Computed properties of Mn2ZrWO8 (Cmmm)

The starting structure is a calculated one from the Alexandria database (agm004903072).

Method
We optimised the atoms and lattice with plane-wave HSE06 in our DFT code, keeping the symmetry. We then ran PBEsol+SOC (VASP) on the result. For comparison we relaxed it with r2SCAN (our DFT code).

Computing times, on virtual CPUs of a shared AMD EPYC server
Method | k-points | One run
HSE06 (our DFT code) | 5×5×4 | 41 s on 4 CPUs
r2SCAN (our DFT code) | 5×5×4 | 62 s on 1 CPU
PBEsol+SOC (VASP) | 5×5×4 | not given
TASK (VASP) | 5×5×4 | not given
r2SCAN+rVV10 (our DFT code) | 5×5×4 | 36 s on 1 CPU
HSEsol (our DFT code) | 3×3×2 | 55 s on 1 CPU
PBEsol+DMFT (w2dynamics) | 8×8×6 | not given
One run is the wall time to compute the 12-atom cell from scratch, at fixed geometry with those k-points, plus any analysis of its bands, orbitals and charges, which differs between methods. DMFT's k-points and times are for primitive cells, which can have fewer atoms, and one run covers its bands and all the iterations of its loop.

The formation energy's elemental references include antiferromagnetic fcc Mn. Bulk Mn2ZrWO8 was computed with parallel spins. At its relaxed geometry under PBEsol, the lower of two antiparallel starts ends about 110 meV per magnetic atom lower, so the moment, gap and stability given are not the ground state's.

Structure
The crystal is orthorhombic (Cmmm). Its primitive cell in fractional coordinates:
a, b, c = 4.814, 4.814, 6.008 Å; α, β, γ = 90°, 90°, 95.04°
O 0.1833 0.1833 0
O 0.8167 0.8167 0
O 0.1959 0.1959 0.5
O 0.8041 0.8041 0.5
O 0.6812 0.3188 0.2712
O 0.3188 0.6812 0.7288
O 0.3188 0.6812 0.2712
O 0.6812 0.3188 0.7288
Mn 0 0 0.2494
Mn 0 0 0.7506
Zr 0.5 0.5 0
W 0.5 0.5 0.5

Zr has 6 O at 2.06 to 2.08 Å; Mn has 6 O at 1.91 to 2.27 Å; W has 6 O at 1.88 to 1.98 Å.

Stability
At 0 K, PBEsol in our DFT code finds no imaginary vibration at the zone centre.

Properties
Property | HSE06 | r2SCAN | PBEsol+SOC
Band gap (eV) | 2.50 | 0.52 | 0.19
Formation energy (eV/atom) | −2.343 | −2.523 | n/a
Spin moment per atom (μB) | 0.67 | 0.67 | 0.67
Volume per atom (Å³) | 11.56 | 11.49 | n/a
Harmonic-mean hole mass (m_e) | n/a | 0.69 | n/a

Dynamical mean-field theory (PBEsol+DMFT in w2dynamics; U = 6.8 eV and J = 0.76 eV on Mn d; a static U of 8 eV on O p) describes the paramagnet at 600 K. Such results depend on U and J, and a gap is typically 0.6 eV off. The paramagnet is an insulator, whose states are 62% Mn d just below the gap and 44% just above. It has a gap of about 1.6 eV and unscreened d moments of up to 3.9 μB.